Relaxed structures: Y3AgZn2

Films of Y3AgZn2 were cut with (110) or (101) faces. Each has the bulk's composition, and bare surfaces. Indices refer to the conventional cell of the ordered crystal (P4/mmm). On the cubic axes of the simpler crystal in which Zn and Ag aren't told apart, (110) is of the type {110} and (101) is of the type {310}. The in-plane lattice was held at the bulk's, and all atoms relaxed.

Y3AgZn2 (P4/mmm), relaxed in r2SCAN+SOC:
{"group": "P4/mmm", "cell": {"a": 3.58, "c": 10.764}, "sites": [["Ag", "1d", 0.5, 0.5, 0.5], ["Y", "1a", 0, 0, 0], ["Y", "2g", 0, 0, 0.3278], ["Zn", "2h", 0.5, 0.5, 0.1617]]}

The (110) surface of Y3AgZn2 (P4/mmm), 10.0 Å film, relaxed in r2SCAN+SOC:
24
Lattice="10.7641 0 0 0 5.0627 0 0 0 20.5116" pbc="T T F"
Y 3.544 2.531 6.439
Y 7.22 2.531 6.439
Y 0 2.531 6.5
Zn 1.74 0 6.59
Zn 9.024 0 6.59
Ag 5.382 0 6.674
Ag 5.382 2.531 8.843
Zn 1.763 2.531 8.93
Zn 9.001 2.531 8.93
Y 3.528 0 9.017
Y 7.236 0 9.017
Y 0 0 9.083
Y 0 2.531 11.428
Y 3.528 2.531 11.495
Y 7.236 2.531 11.495
Zn 1.763 0 11.581
Zn 9.001 0 11.581
Ag 5.382 0 11.668
Ag 5.382 2.531 13.838
Zn 1.74 2.531 13.921
Zn 9.024 2.531 13.921
Y 0 0 14.012
Y 3.544 0 14.073
Y 7.22 0 14.073

The (101) surface of Y3AgZn2 (P4/mmm), 10.1 Å film, relaxed in r2SCAN:
18
Lattice="11.3424 0 0 0 3.5808 0 0 0 21.9923" pbc="T T F"
Zn 1.382 1.79 6.582
Y 6.731 0 6.655
Y 10.276 0 7.606
Ag 4.501 1.79 7.712
Y 2.224 0 8.744
Zn 8.051 1.79 8.66
Zn 11.245 1.79 9.828
Y 5.749 0 9.906
Y 9.063 0 10.996
Ag 3.392 1.79 10.996
Y 1.036 0 12.086
Zn 6.882 1.79 12.165
Y 4.561 0 13.248
Zn 10.076 1.79 13.332
Ag 2.283 1.79 14.281
Y 7.851 0 14.386
Y 0.053 0 15.337
Zn 5.402 1.79 15.41

The (101) surface of Y3AgZn2 (P4/mmm), 10.1 Å film, relaxed in PBEsol:
18
Lattice="11.1718 0 0 0 3.541 0 0 0 21.9923" pbc="T T F"
Zn 1.438 1.77 6.628
Y 6.645 0 6.7
Y 10.144 0 7.624
Ag 4.421 1.77 7.72
Zn 7.959 1.77 8.691
Y 2.189 0 8.797
Zn 11.066 1.77 9.838
Y 5.669 0 9.9
Y 8.927 0 10.996
Ag 3.341 1.77 10.996
Y 1.013 0 12.093
Zn 6.788 1.77 12.154
Y 4.494 0 13.195
Zn 9.896 1.77 13.301
Ag 2.262 1.77 14.272
Y 7.71 0 14.368
Y 0.037 0 15.292
Zn 5.245 1.77 15.365

The (101) surface of Y3AgZn2 (P4/mmm), 10.1 Å film, relaxed in r2SCAN+SOC:
18
Lattice="11.3438 0 0 0 3.5798 0 0 0 21.9923" pbc="T T F"
Zn 1.372 1.79 6.577
Y 6.73 0 6.655
Y 10.275 0 7.603
Ag 4.507 1.79 7.718
Y 2.226 0 8.739
Zn 8.05 1.79 8.662
Zn 11.247 1.79 9.823
Y 5.748 0 9.91
Y 9.065 0 10.996
Ag 3.393 1.79 10.996
Y 1.037 0 12.082
Zn 6.882 1.79 12.169
Y 4.56 0 13.254
Zn 10.079 1.79 13.331
Ag 2.278 1.79 14.275
Y 7.854 0 14.389
Y 0.056 0 15.337
Zn 5.413 1.79 15.415
